Relaxed structures: TiAg

In TiAg, one Ti atom in 16 was replaced by Sc or W. All runs used one cell of 32 atoms, in which the atoms and the lattice relaxed.

Sc substituting for Ti in TiAg (P4/nmm), 1 in 16, relaxed in r2SCAN (VASP):
{"group": "I4mm", "cell": {"a": 8.22, "c": 16.418}, "sites": [["Ag", "2a", 0, 0, 0.1868], ["Ag", "2a", 0, 0, 0.6907], ["Ag", "4b", 0, 0.5, 0.1894], ["Ag", "8c", 0.2497, 0.2497, 0.6884], ["Ag", "8d", 0, 0.248, 0.5616], ["Ag", "8d", 0, 0.2558, 0.0628], ["Sc", "2a", 0, 0, 0.9411], ["Ti", "2a", 0, 0, 0.4316], ["Ti", "4b", 0, 0.5, 0.4319], ["Ti", "8c", 0.2465, 0.2465, 0.4316], ["Ti", "8d", 0, 0.2495, 0.316], ["Ti", "8d", 0, 0.252, 0.8164]]}

Sc substituting for Ti in TiAg (P4/nmm), 1 in 16, relaxed in PBEsol (VASP):
{"group": "I4mm", "cell": {"a": 8.14, "c": 16.171}, "sites": [["Ag", "2a", 0, 0, 0.1867], ["Ag", "2a", 0, 0, 0.6906], ["Ag", "4b", 0, 0.5, 0.1892], ["Ag", "8c", 0.2498, 0.2498, 0.6882], ["Ag", "8d", 0, 0.2482, 0.5619], ["Ag", "8d", 0, 0.2554, 0.0628], ["Sc", "2a", 0, 0, 0.9407], ["Ti", "2a", 0, 0, 0.432], ["Ti", "4b", 0, 0.5, 0.4323], ["Ti", "8c", 0.2465, 0.2465, 0.432], ["Ti", "8d", 0, 0.2495, 0.3157], ["Ti", "8d", 0, 0.2523, 0.8161]]}

W substituting for Ti in TiAg (P4/nmm), 1 in 16, relaxed in r2SCAN (VASP):
{"group": "I4mm", "cell": {"a": 8.145, "c": 16.445}, "sites": [["Ag", "2a", 0, 0, 0.1907], ["Ag", "2a", 0, 0, 0.6863], ["Ag", "4b", 0, 0.5, 0.188], ["Ag", "8c", 0.2499, 0.2499, 0.6889], ["Ag", "8d", 0, 0.2489, 0.0626], ["Ag", "8d", 0, 0.2511, 0.56], ["Ti", "2a", 0, 0, 0.434], ["Ti", "4b", 0, 0.5, 0.433], ["Ti", "8c", 0.2449, 0.2449, 0.9342], ["Ti", "8d", 0, 0.2504, 0.3177], ["Ti", "8d", 0, 0.2505, 0.8154], ["W", "2a", 0, 0, 0.9316]]}

W substituting for Ti in TiAg (P4/nmm), 1 in 16, relaxed in PBEsol (VASP):
{"group": "I4mm", "cell": {"a": 8.059, "c": 16.243}, "sites": [["Ag", "2a", 0, 0, 0.1904], ["Ag", "2a", 0, 0, 0.6863], ["Ag", "4b", 0, 0.5, 0.1879], ["Ag", "8c", 0.2498, 0.2498, 0.6887], ["Ag", "8d", 0, 0.249, 0.0629], ["Ag", "8d", 0, 0.2509, 0.5603], ["Ti", "2a", 0, 0, 0.4342], ["Ti", "4b", 0, 0.5, 0.4333], ["Ti", "8c", 0.2451, 0.2451, 0.9346], ["Ti", "8d", 0, 0.2504, 0.3172], ["Ti", "8d", 0, 0.2504, 0.8151], ["W", "2a", 0, 0, 0.9324]]}
